Relaxed structures: SnGe12Si3

In SnGe12Si3, one Ge atom in 24 (site 12 of 12) was replaced by Al, P or In. All runs used one cell of 32 atoms, in which the atoms and the lattice relaxed.

SnGe12Si3 (Pm), relaxed in PBEsol (GPAW):
{"group": "Pm", "cell": {"a": 6.979, "b": 4.023, "c": 13.318, "beta": 100.01}, "sites": [["Ge", "1a", 0.0582, 0, 0.1878], ["Ge", "1a", 0.2577, 0, 0.7526], ["Ge", "1a", 0.315, 0, 0.9396], ["Ge", "1a", 0.5021, 0, 0.5029], ["Ge", "1a", 0.7945, 0, 0.4275], ["Ge", "1a", 0.9946, 0, 0.998], ["Ge", "1b", 0.0642, 0.5, 0.6974], ["Ge", "1b", 0.2525, 0.5, 0.2476], ["Ge", "1b", 0.3249, 0.5, 0.4354], ["Ge", "1b", 0.5046, 0.5, 0.9994], ["Ge", "1b", 0.567, 0.5, 0.1857], ["Ge", "1b", 0.7447, 0.5, 0.7537], ["Si", "1a", 0.5649, 0, 0.689], ["Si", "1a", 0.7459, 0, 0.2455], ["Si", "1b", 0.8107, 0.5, 0.9381], ["Sn", "1b", 0.9987, 0.5, 0.4996]]}

Al substituting for Ge (site 12 of 12) in SnGe12Si3 (Pm), 1 in 24, relaxed in PBEsol (GPAW):
32
Lattice="0 -7.971 0 6.9993 -3.9855 0.0125 -2.3095 3.9855 13.2125" pbc="T T T"
Ge 0.027 -7.971 0.02
Ge 3.47 -5.995 0.02
Ge 0.021 -3.986 0.027
Ge 3.47 -1.976 0.02
Ge 4.668 -7.971 0.827
Si 1.184 -5.978 0.821
Ge 4.652 -3.986 0.8
Si 1.184 -1.993 0.821
Ge 1.214 -5.979 3.249
Ge 1.214 -1.992 3.249
Ge 4.626 -7.971 3.26
Ge 4.616 -3.986 3.257
Ge 5.849 -9.962 4.003
Ge 5.849 -5.98 4.003
Si 2.346 -7.971 4.094
Si 2.326 -3.986 4.118
Ge 2.352 -7.971 6.514
Sn 5.843 -5.897 6.588
Ge 2.318 -3.986 6.575
Sn 5.843 -2.074 6.588
Ge 3.425 -5.99 7.459
Ge 3.425 -1.981 7.459
Ge 0.078 -3.986 7.553
Al 0.224 0 7.668
Ge 3.484 -5.979 9.937
Ge 3.484 -1.992 9.937
Si 0.029 -3.986 9.961
Si 0.021 0 10.053
Ge 4.713 -7.971 10.745
Ge 1.154 -5.972 10.791
Ge 4.701 -3.986 10.766
Ge 1.154 -1.999 10.791

P substituting for Ge (site 12 of 12) in SnGe12Si3 (Pm), 1 in 24, relaxed in PBEsol (GPAW):
32
Lattice="0 -8.048 0 7.0056 -4.024 -0.0068 -2.348 4.024 13.0832" pbc="T T T"
Ge 0.035 -8.048 0.04
Ge 3.459 -6.029 0.001
Ge 0.043 -4.024 0.027
Ge 3.459 -2.019 0.001
Ge 4.66 -8.048 0.778
Si 1.185 -6.036 0.8
Ge 4.657 -4.024 0.768
Si 1.185 -2.012 0.8
Ge 1.22 -6.035 3.217
Ge 4.608 -4.024 3.219
Ge 1.22 -2.013 3.217
Ge 4.618 -8.048 3.265
Ge 5.858 -10.08 3.936
Ge 5.858 -6.015 3.936
Si 2.323 -4.024 4.049
Si 2.311 -8.048 4.062
Ge 2.32 -4.024 6.483
Ge 2.318 0 6.516
Sn -1.175 -2.012 6.552
Sn -1.175 2.012 6.552
Ge 3.389 -6.015 7.414
Ge 3.389 -2.033 7.414
Ge 0.117 -4.024 7.508
P 0.093 0 7.491
Si -0.001 0 9.815
Ge 3.473 -6.038 9.867
Si 0.004 -4.024 9.889
Ge 3.473 -2.01 9.867
Ge 4.698 -8.048 10.63
Ge 1.119 -6.041 10.63
Ge 4.699 -4.024 10.606
Ge 1.119 -2.007 10.63

In substituting for Ge (site 12 of 12) in SnGe12Si3 (Pm), 1 in 24, spin-polarized, relaxed in PBEsol (GPAW):
32
Lattice="0 -7.9918 0 7.0083 -3.9959 0.0047 -2.3272 3.9959 13.318" pbc="T T T"
Ge 0.027 -7.992 0.023
Ge 3.474 -6.015 0.026
Ge 0.017 -3.996 0.037
Ge 3.474 -1.977 0.026
Ge 4.672 -7.992 0.826
Si 1.185 -5.994 0.826
Ge 4.655 -3.996 0.802
Si 1.185 -1.998 0.826
Ge 4.629 -7.992 3.245
Ge 1.217 -5.992 3.262
Ge 4.616 -3.996 3.269
Ge 1.217 -2 3.262
Ge 5.851 -9.98 3.995
Ge 5.851 -6.003 3.995
Si 2.358 -7.992 4.094
Si 2.329 -3.996 4.14
Ge 2.434 -7.992 6.51
Sn 5.814 -5.993 6.58
Ge 2.319 -3.996 6.606
Sn 5.814 -1.999 6.58
Ge 3.417 -5.993 7.53
Ge 3.417 -1.998 7.53
Ge 0.092 -3.996 7.633
In 0.213 0 7.755
Ge 3.472 -5.999 10.022
Ge 3.472 -1.992 10.022
Si 0.01 -3.996 10.051
Si -0.003 0 10.233
Ge 4.705 -7.992 10.835
Ge 1.141 -5.978 10.901
Ge 4.673 -3.996 10.873
Ge 1.141 -2.014 10.901
